Relaxed structures: Ba3Mg2Bi3

Hydrostatic pressure was applied to Ba3Mg2Bi3. The atoms and the lattice relaxed at each pressure.

Ba3Mg2Bi3 (P-4m2), at 1.5 GPa, relaxed in PBE (VASP):
{"group": "P-4m2", "cell": {"a": 4.888, "c": 12.563}, "sites": [["Ba", "1d", 0, 0, 0.5], ["Ba", "2g", 0, 0.5, 0.2194], ["Bi", "1a", 0, 0, 0], ["Bi", "2g", 0, 0.5, 0.6784], ["Mg", "1b", 0.5, 0.5, 0], ["Mg", "1c", 0.5, 0.5, 0.5]]}

Ba3Mg2Bi3 (P-4m2), at 3 GPa, relaxed in PBE (VASP):
{"group": "P-4m2", "cell": {"a": 4.847, "c": 12.043}, "sites": [["Ba", "1d", 0, 0, 0.5], ["Ba", "2g", 0, 0.5, 0.2228], ["Bi", "1a", 0, 0, 0], ["Bi", "2g", 0, 0.5, 0.6864], ["Mg", "1b", 0.5, 0.5, 0], ["Mg", "1c", 0.5, 0.5, 0.5]]}

Ba3Mg2Bi3 (P-4m2), at 4.5 GPa, relaxed in PBE (VASP):
{"group": "P-4m2", "cell": {"a": 4.823, "c": 11.519}, "sites": [["Ba", "1d", 0, 0, 0.5], ["Ba", "2g", 0, 0.5, 0.2268], ["Bi", "1a", 0, 0, 0], ["Bi", "2g", 0, 0.5, 0.6956], ["Mg", "1b", 0.5, 0.5, 0], ["Mg", "1c", 0.5, 0.5, 0.5]]}

Ba3Mg2Bi3 (P-4m2), at 6 GPa, relaxed in PBE (VASP):
{"group": "P-4m2", "cell": {"a": 4.797, "c": 11.112}, "sites": [["Ba", "1d", 0, 0, 0.5], ["Ba", "2g", 0, 0.5, 0.2304], ["Bi", "1a", 0, 0, 0], ["Bi", "2g", 0, 0.5, 0.7041], ["Mg", "1b", 0.5, 0.5, 0], ["Mg", "1c", 0.5, 0.5, 0.5]]}
